Relaxed structures: ZrNbCGe

In ZrNbCGe, every Ge atom was replaced by Si, Ga or Sn. Each began in the structure of ZrNbCGe, and the atoms and the lattice relaxed within its symmetry.

ZrNbCGe (P-3m1), relaxed in LDA (VASP):
{"group": "P-3m1", "cell": {"a": 3.249, "c": 13.056}, "sites": [["C", "1a", 0, 0, 0], ["C", "1b", 0, 0, 0.5], ["Ge", "2d", "1/3", "2/3", 0.7401], ["Nb", "2d", "1/3", "2/3", 0.4121], ["Zr", "2d", "1/3", "2/3", 0.0979]]}

ZrNbCGe (P-3m1), relaxed in SG4 (VASP):
{"group": "P-3m1", "cell": {"a": 3.249, "c": 13.147}, "sites": [["C", "1a", 0, 0, 0], ["C", "1b", 0, 0, 0.5], ["Ge", "2d", "1/3", "2/3", 0.7394], ["Nb", "2d", "1/3", "2/3", 0.4132], ["Zr", "2d", "1/3", "2/3", 0.0978]]}

ZrNbCGe (P-3m1), relaxed in r2SCAN+D3(BJ)-ATM (our DFT code):
{"group": "P-3m1", "cell": {"a": 3.287, "c": 13.075}, "sites": [["C", "1a", 0, 0, 0], ["C", "1b", 0, 0, 0.5], ["Ge", "2d", "1/3", "2/3", 0.739], ["Nb", "2d", "1/3", "2/3", 0.4128], ["Zr", "2d", "1/3", "2/3", 0.0987]]}

ZrNbCGe (P-3m1), relaxed in HSE06 (our DFT code):
{"group": "P-3m1", "cell": {"a": 3.267, "c": 13.162}, "sites": [["C", "1a", 0, 0, 0], ["C", "1b", 0, 0, 0.5], ["Ge", "2d", "1/3", "2/3", 0.7388], ["Nb", "2d", "1/3", "2/3", 0.4136], ["Zr", "2d", "1/3", "2/3", 0.0976]]}

ZrNbCSi (P-3m1), relaxed in PBEsol (our DFT code):
{"group": "P-3m1", "cell": {"a": 3.232, "c": 12.979}, "sites": [["C", "1a", 0, 0, 0], ["C", "1b", 0, 0, 0.5], ["Nb", "2d", "1/3", "2/3", 0.4101], ["Si", "2d", "1/3", "2/3", 0.739], ["Zr", "2d", "1/3", "2/3", 0.1002]]}

ZrNbCSi (P-3m1), relaxed in LDA (VASP):
{"group": "P-3m1", "cell": {"a": 3.226, "c": 12.919}, "sites": [["C", "1a", 0, 0, 0], ["C", "1b", 0, 0, 0.5], ["Nb", "2d", "1/3", "2/3", 0.4093], ["Si", "2d", "1/3", "2/3", 0.7395], ["Zr", "2d", "1/3", "2/3", 0.1]]}

ZrNbCSi (P-3m1), relaxed in SG4 (VASP):
{"group": "P-3m1", "cell": {"a": 3.225, "c": 12.995}, "sites": [["C", "1a", 0, 0, 0], ["C", "1b", 0, 0, 0.5], ["Nb", "2d", "1/3", "2/3", 0.4102], ["Si", "2d", "1/3", "2/3", 0.739], ["Zr", "2d", "1/3", "2/3", 0.1002]]}

ZrNbCSi (P-3m1), relaxed in r2SCAN+D3(BJ)-ATM (our DFT code):
{"group": "P-3m1", "cell": {"a": 3.262, "c": 12.942}, "sites": [["C", "1a", 0, 0, 0], ["C", "1b", 0, 0, 0.5], ["Nb", "2d", "1/3", "2/3", 0.4097], ["Si", "2d", "1/3", "2/3", 0.7384], ["Zr", "2d", "1/3", "2/3", 0.1009]]}

ZrNbCSi (P-3m1), relaxed in HSE06 (our DFT code):
{"group": "P-3m1", "cell": {"a": 3.242, "c": 13.008}, "sites": [["C", "1a", 0, 0, 0], ["C", "1b", 0, 0, 0.5], ["Nb", "2d", "1/3", "2/3", 0.4108], ["Si", "2d", "1/3", "2/3", 0.7385], ["Zr", "2d", "1/3", "2/3", 0.0999]]}

ZrNbCGa (P-3m1), relaxed in PBEsol (our DFT code):
{"group": "P-3m1", "cell": {"a": 3.208, "c": 13.761}, "sites": [["C", "1a", 0, 0, 0], ["C", "1b", 0, 0, 0.5], ["Ga", "2d", "1/3", "2/3", 0.7419], ["Nb", "2d", "1/3", "2/3", 0.4151], ["Zr", "2d", "1/3", "2/3", 0.0933]]}

ZrNbCGa (P-3m1), relaxed in LDA (VASP):
{"group": "P-3m1", "cell": {"a": 3.199, "c": 13.65}, "sites": [["C", "1a", 0, 0, 0], ["C", "1b", 0, 0, 0.5], ["Ga", "2d", "1/3", "2/3", 0.7425], ["Nb", "2d", "1/3", "2/3", 0.414], ["Zr", "2d", "1/3", "2/3", 0.0937]]}

ZrNbCGa (P-3m1), relaxed in SG4 (VASP):
{"group": "P-3m1", "cell": {"a": 3.203, "c": 13.788}, "sites": [["C", "1a", 0, 0, 0], ["C", "1b", 0, 0, 0.5], ["Ga", "2d", "1/3", "2/3", 0.7418], ["Nb", "2d", "1/3", "2/3", 0.4152], ["Zr", "2d", "1/3", "2/3", 0.0932]]}

ZrNbCGa (P-3m1), relaxed in r2SCAN+D3(BJ)-ATM (our DFT code):
{"group": "P-3m1", "cell": {"a": 3.228, "c": 13.785}, "sites": [["C", "1a", 0, 0, 0], ["C", "1b", 0, 0, 0.5], ["Ga", "2d", "1/3", "2/3", 0.7417], ["Nb", "2d", "1/3", "2/3", 0.4147], ["Zr", "2d", "1/3", "2/3", 0.0937]]}

ZrNbCGa (P-3m1), relaxed in HSE06 (our DFT code):
{"group": "P-3m1", "cell": {"a": 3.22, "c": 13.854}, "sites": [["C", "1a", 0, 0, 0], ["C", "1b", 0, 0, 0.5], ["Ga", "2d", "1/3", "2/3", 0.7412], ["Nb", "2d", "1/3", "2/3", 0.4161], ["Zr", "2d", "1/3", "2/3", 0.0926]]}

ZrNbCSn (P-3m1), relaxed in PBEsol (our DFT code):
{"group": "P-3m1", "cell": {"a": 3.286, "c": 14.131}, "sites": [["C", "1a", 0, 0, 0], ["C", "1b", 0, 0, 0.5], ["Nb", "2d", "1/3", "2/3", 0.4208], ["Sn", "2d", "1/3", "2/3", 0.7401], ["Zr", "2d", "1/3", "2/3", 0.0894]]}

ZrNbCSn (P-3m1), relaxed in LDA (VASP):
{"group": "P-3m1", "cell": {"a": 3.276, "c": 14.06}, "sites": [["C", "1a", 0, 0, 0], ["C", "1b", 0, 0, 0.5], ["Nb", "2d", "1/3", "2/3", 0.4199], ["Sn", "2d", "1/3", "2/3", 0.7406], ["Zr", "2d", "1/3", "2/3", 0.0893]]}

ZrNbCSn (P-3m1), relaxed in SG4 (VASP):
{"group": "P-3m1", "cell": {"a": 3.278, "c": 14.164}, "sites": [["C", "1a", 0, 0, 0], ["C", "1b", 0, 0, 0.5], ["Nb", "2d", "1/3", "2/3", 0.4209], ["Sn", "2d", "1/3", "2/3", 0.74], ["Zr", "2d", "1/3", "2/3", 0.0895]]}

ZrNbCSn (P-3m1), relaxed in r2SCAN+D3(BJ)-ATM (our DFT code):
{"group": "P-3m1", "cell": {"a": 3.315, "c": 14.117}, "sites": [["C", "1a", 0, 0, 0], ["C", "1b", 0, 0, 0.5], ["Nb", "2d", "1/3", "2/3", 0.4213], ["Sn", "2d", "1/3", "2/3", 0.7397], ["Zr", "2d", "1/3", "2/3", 0.0897]]}

ZrNbCSn (P-3m1), relaxed in HSE06 (our DFT code):
{"group": "P-3m1", "cell": {"a": 3.305, "c": 14.122}, "sites": [["C", "1a", 0, 0, 0], ["C", "1b", 0, 0, 0.5], ["Nb", "2d", "1/3", "2/3", 0.4217], ["Sn", "2d", "1/3", "2/3", 0.7395], ["Zr", "2d", "1/3", "2/3", 0.0891]]}

ZrNbCSi (P-3m1), held on the lattice of ZrNbCGe, relaxed in r2SCAN (our DFT code):
{"group": "P-3m1", "cell": {"a": 3.298, "c": 13.104}, "sites": [["C", "1a", 0, 0, 0], ["C", "1b", 0, 0, 0.5], ["Nb", "2d", "1/3", "2/3", 0.4107], ["Si", "2d", "1/3", "2/3", 0.7379], ["Zr", "2d", "1/3", "2/3", 0.1001]]}

ZrNbCSi (P-3m1), held on the lattice of ZrNbCGe, relaxed in PBEsol (our DFT code):
{"group": "P-3m1", "cell": {"a": 3.256, "c": 13.124}, "sites": [["C", "1a", 0, 0, 0], ["C", "1b", 0, 0, 0.5], ["Nb", "2d", "1/3", "2/3", 0.4109], ["Si", "2d", "1/3", "2/3", 0.7386], ["Zr", "2d", "1/3", "2/3", 0.0995]]}

ZrNbCSi (P-3m1), held on the lattice of ZrNbCGe, relaxed in LDA (VASP):
{"group": "P-3m1", "cell": {"a": 3.249, "c": 13.054}, "sites": [["C", "1a", 0, 0, 0], ["C", "1b", 0, 0, 0.5], ["Nb", "2d", "1/3", "2/3", 0.4101], ["Si", "2d", "1/3", "2/3", 0.7391], ["Zr", "2d", "1/3", "2/3", 0.0994]]}

ZrNbCSi (P-3m1), held on the lattice of ZrNbCGe, relaxed in SG4 (VASP):
{"group": "P-3m1", "cell": {"a": 3.249, "c": 13.147}, "sites": [["C", "1a", 0, 0, 0], ["C", "1b", 0, 0, 0.5], ["Nb", "2d", "1/3", "2/3", 0.411], ["Si", "2d", "1/3", "2/3", 0.7385], ["Zr", "2d", "1/3", "2/3", 0.0995]]}

ZrNbCSi (P-3m1), held on the lattice of ZrNbCGe, relaxed in r2SCAN+D3(BJ)-ATM (our DFT code):
{"group": "P-3m1", "cell": {"a": 3.287, "c": 13.075}, "sites": [["C", "1a", 0, 0, 0], ["C", "1b", 0, 0, 0.5], ["Nb", "2d", "1/3", "2/3", 0.4104], ["Si", "2d", "1/3", "2/3", 0.738], ["Zr", "2d", "1/3", "2/3", 0.1003]]}

ZrNbCSi (P-3m1), held on the lattice of ZrNbCGe, relaxed in HSE06 (our DFT code):
{"group": "P-3m1", "cell": {"a": 3.267, "c": 13.163}, "sites": [["C", "1a", 0, 0, 0], ["C", "1b", 0, 0, 0.5], ["Nb", "2d", "1/3", "2/3", 0.4116], ["Si", "2d", "1/3", "2/3", 0.738], ["Zr", "2d", "1/3", "2/3", 0.0992]]}
